Relaxed structures: SrCu2O2

A uniaxial stress strained SrCu2O2 along [001]. Positive strain is tensile. The atoms and the rest of the lattice relaxed, so that the only stress is the imposed one.

SrCu2O2 (I41/amd), relaxed in r2SCAN (VASP):
{"group": "I4_1/amd", "origin": 2, "cell": {"a": 5.458, "c": 9.843}, "sites": [["Cu", "8c", 0, 0, 0], ["O", "8e", 0, 0.25, 0.1255], ["Sr", "4b", 0, 0.25, 0.375]]}

SrCu2O2 (I41/amd), relaxed in PBEsol+D3 (SIESTA):
{"group": "I4_1/amd", "origin": 2, "cell": {"a": 5.293, "c": 9.891}, "sites": [["Cu", "8c", 0, 0, 0], ["O", "8e", 0, 0.25, 0.1301], ["Sr", "4b", 0, 0.25, 0.375]]}

SrCu2O2 (I41/amd), -2% uniaxial strain along [001], relaxed in r2SCAN (VASP):
{"group": "I4_1/amd", "origin": 2, "cell": {"a": 5.517, "c": 9.646}, "sites": [["Cu", "8c", 0, 0, 0], ["O", "8e", 0, 0.25, 0.125], ["Sr", "4b", 0, 0.25, 0.375]]}

SrCu2O2 (I41/amd), -2% uniaxial strain along [001], relaxed in PBEsol (VASP):
{"group": "I4_1/amd", "origin": 2, "cell": {"a": 5.478, "c": 9.584}, "sites": [["Cu", "8c", 0, 0, 0], ["O", "8e", 0, 0.25, 0.1256], ["Sr", "4b", 0, 0.25, 0.375]]}

SrCu2O2 (I41/amd), -2% uniaxial strain along [001], relaxed in PBEsol+D3 (SIESTA):
{"group": "I4_1/amd", "origin": 2, "cell": {"a": 5.344, "c": 9.693}, "sites": [["Cu", "8c", 0, 0, 0], ["O", "8e", 0, 0.25, 0.1296], ["Sr", "4b", 0, 0.25, 0.375]]}

SrCu2O2 (I41/amd), -1% uniaxial strain along [001], relaxed in r2SCAN (VASP):
{"group": "I4_1/amd", "origin": 2, "cell": {"a": 5.486, "c": 9.745}, "sites": [["Cu", "8c", 0, 0, 0], ["O", "8e", 0, 0.25, 0.1253], ["Sr", "4b", 0, 0.25, 0.375]]}

SrCu2O2 (I41/amd), -1% uniaxial strain along [001], relaxed in PBEsol (VASP):
{"group": "I4_1/amd", "origin": 2, "cell": {"a": 5.447, "c": 9.681}, "sites": [["Cu", "8c", 0, 0, 0], ["O", "8e", 0, 0.25, 0.126], ["Sr", "4b", 0, 0.25, 0.375]]}

SrCu2O2 (I41/amd), -1% uniaxial strain along [001], relaxed in PBEsol+D3 (SIESTA):
{"group": "I4_1/amd", "origin": 2, "cell": {"a": 5.317, "c": 9.792}, "sites": [["Cu", "8c", 0, 0, 0], ["O", "8e", 0, 0.25, 0.1299], ["Sr", "4b", 0, 0.25, 0.375]]}

SrCu2O2 (I41/amd), +1% uniaxial strain along [001], relaxed in r2SCAN (VASP):
{"group": "I4_1/amd", "origin": 2, "cell": {"a": 5.431, "c": 9.941}, "sites": [["Cu", "8c", 0, 0, 0], ["O", "8e", 0, 0.25, 0.1256], ["Sr", "4b", 0, 0.25, 0.375]]}

SrCu2O2 (I41/amd), +1% uniaxial strain along [001], relaxed in PBEsol (VASP):
{"group": "I4_1/amd", "origin": 2, "cell": {"a": 5.393, "c": 9.877}, "sites": [["Cu", "8c", 0, 0, 0], ["O", "8e", 0, 0.25, 0.1263], ["Sr", "4b", 0, 0.25, 0.375]]}

SrCu2O2 (I41/amd), +1% uniaxial strain along [001], relaxed in PBEsol+D3 (SIESTA):
{"group": "I4_1/amd", "origin": 2, "cell": {"a": 5.27, "c": 9.99}, "sites": [["Cu", "8c", 0, 0, 0], ["O", "8e", 0, 0.25, 0.1301], ["Sr", "4b", 0, 0.25, 0.375]]}

SrCu2O2 (I41/amd), +2% uniaxial strain along [001], relaxed in r2SCAN (VASP):
{"group": "I4_1/amd", "origin": 2, "cell": {"a": 5.406, "c": 10.04}, "sites": [["Cu", "8c", 0, 0, 0], ["O", "8e", 0, 0.25, 0.1256], ["Sr", "4b", 0, 0.25, 0.375]]}

SrCu2O2 (I41/amd), +2% uniaxial strain along [001], relaxed in PBEsol (VASP):
{"group": "I4_1/amd", "origin": 2, "cell": {"a": 5.368, "c": 9.975}, "sites": [["Cu", "8c", 0, 0, 0], ["O", "8e", 0, 0.25, 0.1263], ["Sr", "4b", 0, 0.25, 0.375]]}

SrCu2O2 (I41/amd), +2% uniaxial strain along [001], relaxed in PBEsol+D3 (SIESTA):
{"group": "I4_1/amd", "origin": 2, "cell": {"a": 5.249, "c": 10.089}, "sites": [["Cu", "8c", 0, 0, 0], ["O", "8e", 0, 0.25, 0.1301], ["Sr", "4b", 0, 0.25, 0.375]]}

SrCu2O2 (I41/amd), +2% uniaxial strain along [001], other dimensions held, relaxed in r2SCAN (VASP):
{"group": "I4_1/amd", "origin": 2, "cell": {"a": 5.456, "c": 10.04}, "sites": [["Cu", "8c", 0, 0, 0], ["O", "8e", 0, 0.25, 0.1246], ["Sr", "4b", 0, 0.25, 0.375]]}

SrCu2O2 (I41/amd), +2% uniaxial strain along [001], other dimensions held, relaxed in PBEsol (VASP):
{"group": "I4_1/amd", "origin": 2, "cell": {"a": 5.419, "c": 9.975}, "sites": [["Cu", "8c", 0, 0, 0], ["O", "8e", 0, 0.25, 0.1253], ["Sr", "4b", 0, 0.25, 0.375]]}

SrCu2O2 (I41/amd), +2% uniaxial strain along [001], other dimensions held, relaxed in PBEsol+D3 (SIESTA):
{"group": "I4_1/amd", "origin": 2, "cell": {"a": 5.293, "c": 10.089}, "sites": [["Cu", "8c", 0, 0, 0], ["O", "8e", 0, 0.25, 0.1292], ["Sr", "4b", 0, 0.25, 0.375]]}
